Relaxed structures: HfO2

In HfO2, every Hf atom was replaced by Ti or Zr. Each began in the structure of HfO2, and the atoms and the lattice relaxed within its symmetry.

HfO2 (Pmn21), relaxed in r2SCAN (our DFT code):
{"group": "Pmn2_1", "cell": {"a": 3.423, "b": 5.161, "c": 3.785}, "sites": [["Hf", "2a", 0, 0.238, 0.9997], ["O", "2a", 0, 0.0554, 0.5066], ["O", "2a", 0, 0.569, 0.6542]]}

HfO2 (Pmn21), relaxed in PBEsol (VASP):
{"group": "Pmn2_1", "cell": {"a": 3.391, "b": 5.109, "c": 3.778}, "sites": [["Hf", "2a", 0, 0.2371, 0.9978], ["O", "2a", 0, 0.0535, 0.5044], ["O", "2a", 0, 0.5679, 0.6583]]}

TiO2 (Pmmn), relaxed in PBEsol (VASP) (doubtful: two programs disagree under PBEsol):
{"group": "Pmmn", "origin": 2, "cell": {"a": 3.006, "b": 3.716, "c": 6.18}, "sites": [["O", "2b", 0.25, 0.75, 0.0803], ["O", "2b", 0.25, 0.75, 0.6564], ["Ti", "2a", 0.25, 0.25, 0.178]]}

TiO2 (Pmn21), held on the lattice of HfO2, relaxed in r2SCAN (our DFT code):
{"group": "Pmn2_1", "cell": {"a": 3.423, "b": 5.161, "c": 3.785}, "sites": [["O", "2a", 0, 0.0957, 0.5608], ["O", "2a", 0, 0.6162, 0.5603], ["Ti", "2a", 0, 0.2214, 0.0395]]}

TiO2 (Pmn21), held on the lattice of HfO2, relaxed in PBEsol (VASP):
{"group": "Pmn2_1", "cell": {"a": 3.391, "b": 5.109, "c": 3.778}, "sites": [["O", "2a", 0, 0.0928, 0.5537], ["O", "2a", 0, 0.6117, 0.5678], ["Ti", "2a", 0, 0.2213, 0.0389]]}
